Relaxed structures: GeSiO4

In GeSiO4, one Si atom in 4 was replaced by Al, Ga or Sb. All runs used one cell of 24 atoms, in which the atoms and the lattice relaxed.

Al substituting for Si in GeSiO4 (Cmmm), 1 in 4, relaxed in PBEsol (VASP):
{"group": "Immm", "cell": {"a": 6.122, "b": 6.136, "c": 11.221}, "sites": [["Al", "2a", 0, 0, 0], ["Ge", "4j", 0, 0.5, 0.1268], ["Ge", "4j", 0, 0.5, 0.3766], ["O", "4e", 0.1982, 0.5, 0.5], ["O", "4f", 0.2019, 0.5, 0], ["O", "8l", 0, 0.1846, 0.3758], ["O", "8l", 0, 0.1919, 0.1327], ["O", "8m", 0.2039, 0.5, 0.2514], ["Si", "2c", 0, 0, 0.5], ["Si", "4i", 0, 0, 0.2501]]}

Ga substituting for Si in GeSiO4 (Cmmm), 1 in 4, relaxed in PBEsol (VASP):
{"group": "Immm", "cell": {"a": 6.158, "b": 6.16, "c": 11.289}, "sites": [["Ga", "2a", 0, 0, 0], ["Ge", "4j", 0, 0.5, 0.1272], ["Ge", "4j", 0, 0.5, 0.3759], ["O", "4e", 0.1931, 0.5, 0.5], ["O", "4f", 0.2004, 0.5, 0], ["O", "8l", 0, 0.1839, 0.3765], ["O", "8l", 0, 0.1948, 0.1377], ["O", "8m", 0.2038, 0.5, 0.2515], ["Si", "2c", 0, 0, 0.5], ["Si", "4i", 0, 0, 0.2522]]}
